Relaxed structures: Ta3Nb3Si4

Biaxial strain was applied to Ta3Nb3Si4 in the (001) plane. Positive strain is tensile. Indices refer to the conventional cell of the ordered crystal (Amm2). On the tetragonal axes of the simpler crystal in which Nb and Ta aren't told apart, (001) is of the type {110}. The atoms and the rest of the lattice relaxed, so that the only stress is the imposed one.

Ta3Nb3Si4 (Amm2), relaxed in PBE (GPAW):
{"group": "Amm2", "cell": {"a": 3.52, "b": 9.53, "c": 9.515}, "sites": [["Nb", "2b", 0.5, 0, 0.1691], ["Nb", "4d", 0, 0.249, 0.7504], ["Si", "2a", 0, 0, 0.3709], ["Si", "2a", 0, 0, 0.6281], ["Si", "4d", 0, 0.1283, 0.0005], ["Ta", "2b", 0.5, 0, 0.83], ["Ta", "4e", 0.5, 0.1703, 0.5]]}

Ta3Nb3Si4 (Amm2), -1.6% biaxial strain in the (001) plane, relaxed in PBE (GPAW):
{"group": "Amm2", "cell": {"a": 3.464, "b": 9.377, "c": 9.632}, "sites": [["Nb", "2b", 0.5, 0, 0.1692], ["Nb", "4d", 0, 0.2492, 0.7504], ["Si", "2a", 0, 0, 0.3713], ["Si", "2a", 0, 0, 0.6278], ["Si", "4d", 0, 0.1281, 0.0005], ["Ta", "2b", 0.5, 0, 0.8298], ["Ta", "4e", 0.5, 0.1698, 0.5001]]}

Ta3Nb3Si4 (Amm2), -1.6% biaxial strain in the (001) plane, relaxed in r2SCAN (VASP):
{"group": "Amm2", "cell": {"a": 3.455, "b": 9.352, "c": 9.609}, "sites": [["Nb", "2b", 0.5, 0, 0.1699], ["Nb", "4d", 0, 0.249, 0.7504], ["Si", "2a", 0, 0, 0.373], ["Si", "2a", 0, 0, 0.627], ["Si", "4d", 0, 0.1276, 0.9999], ["Ta", "2b", 0.5, 0, 0.829], ["Ta", "4e", 0.5, 0.1702, 0.5003]]}

Ta3Nb3Si4 (Amm2), -0.8% biaxial strain in the (001) plane, relaxed in PBE (GPAW):
{"group": "Amm2", "cell": {"a": 3.492, "b": 9.454, "c": 9.572}, "sites": [["Nb", "2b", 0.5, 0, 0.1692], ["Nb", "4d", 0, 0.2491, 0.7504], ["Si", "2a", 0, 0, 0.3711], ["Si", "2a", 0, 0, 0.6279], ["Si", "4d", 0, 0.1282, 0.0005], ["Ta", "2b", 0.5, 0, 0.8299], ["Ta", "4e", 0.5, 0.1701, 0.5001]]}

Ta3Nb3Si4 (Amm2), -0.8% biaxial strain in the (001) plane, relaxed in r2SCAN (VASP):
{"group": "Amm2", "cell": {"a": 3.483, "b": 9.428, "c": 9.551}, "sites": [["Nb", "2b", 0.5, 0, 0.1698], ["Nb", "4d", 0, 0.249, 0.7503], ["Si", "2a", 0, 0, 0.3727], ["Si", "2a", 0, 0, 0.6272], ["Si", "4d", 0, 0.1277, 0], ["Ta", "2b", 0.5, 0, 0.8291], ["Ta", "4e", 0.5, 0.1704, 0.5003]]}

Ta3Nb3Si4 (Amm2), +0.8% biaxial strain in the (001) plane, relaxed in PBE (GPAW):
{"group": "Amm2", "cell": {"a": 3.549, "b": 9.606, "c": 9.46}, "sites": [["Nb", "2b", 0.5, 0, 0.1689], ["Nb", "4d", 0, 0.249, 0.7504], ["Si", "2a", 0, 0, 0.3707], ["Si", "2a", 0, 0, 0.6283], ["Si", "4d", 0, 0.1284, 0.0005], ["Ta", "2b", 0.5, 0, 0.8302], ["Ta", "4e", 0.5, 0.1705, 0.5001]]}

Ta3Nb3Si4 (Amm2), +0.8% biaxial strain in the (001) plane, relaxed in r2SCAN (VASP):
{"group": "Amm2", "cell": {"a": 3.539, "b": 9.58, "c": 9.441}, "sites": [["Nb", "2b", 0.5, 0, 0.1694], ["Nb", "4d", 0, 0.2489, 0.7503], ["Si", "2a", 0, 0, 0.3722], ["Si", "2a", 0, 0, 0.6277], ["Si", "4d", 0, 0.1279, 0], ["Ta", "2b", 0.5, 0, 0.8295], ["Ta", "4e", 0.5, 0.1708, 0.5003]]}

Ta3Nb3Si4 (Amm2), +1.6% biaxial strain in the (001) plane, relaxed in PBE (GPAW):
{"group": "Amm2", "cell": {"a": 3.577, "b": 9.682, "c": 9.407}, "sites": [["Nb", "2b", 0.5, 0, 0.1688], ["Nb", "4d", 0, 0.2489, 0.7504], ["Si", "2a", 0, 0, 0.3704], ["Si", "2a", 0, 0, 0.6286], ["Si", "4d", 0, 0.1285, 0.0005], ["Ta", "2b", 0.5, 0, 0.8303], ["Ta", "4e", 0.5, 0.1707, 0.5]]}

Ta3Nb3Si4 (Amm2), +1.6% biaxial strain in the (001) plane, relaxed in r2SCAN (VASP):
{"group": "Amm2", "cell": {"a": 3.568, "b": 9.656, "c": 9.389}, "sites": [["Nb", "2b", 0.5, 0, 0.1693], ["Nb", "4d", 0, 0.2489, 0.7503], ["Si", "2a", 0, 0, 0.3719], ["Si", "2a", 0, 0, 0.628], ["Si", "4d", 0, 0.1279, 0], ["Ta", "2b", 0.5, 0, 0.8297], ["Ta", "4e", 0.5, 0.171, 0.5002]]}

Ta3Nb3Si4 (Amm2), +1.6% biaxial strain in the (001) plane, other dimensions held, relaxed in PBE (GPAW):
{"group": "Amm2", "cell": {"a": 3.577, "b": 9.682, "c": 9.515}, "sites": [["Nb", "2b", 0.5, 0, 0.1685], ["Nb", "4d", 0, 0.2489, 0.7504], ["Si", "2a", 0, 0, 0.3704], ["Si", "2a", 0, 0, 0.6286], ["Si", "4d", 0, 0.1288, 0.0005], ["Ta", "2b", 0.5, 0, 0.8305], ["Ta", "4e", 0.5, 0.1702, 0.5001]]}

Ta3Nb3Si4 (Amm2), +1.6% biaxial strain in the (001) plane, other dimensions held, relaxed in r2SCAN (VASP):
{"group": "Amm2", "cell": {"a": 3.568, "b": 9.656, "c": 9.494}, "sites": [["Nb", "2b", 0.5, 0, 0.1691], ["Nb", "4d", 0, 0.2488, 0.7503], ["Si", "2a", 0, 0, 0.372], ["Si", "2a", 0, 0, 0.628], ["Si", "4d", 0, 0.1281, 0], ["Ta", "2b", 0.5, 0, 0.8298], ["Ta", "4e", 0.5, 0.1706, 0.5003]]}
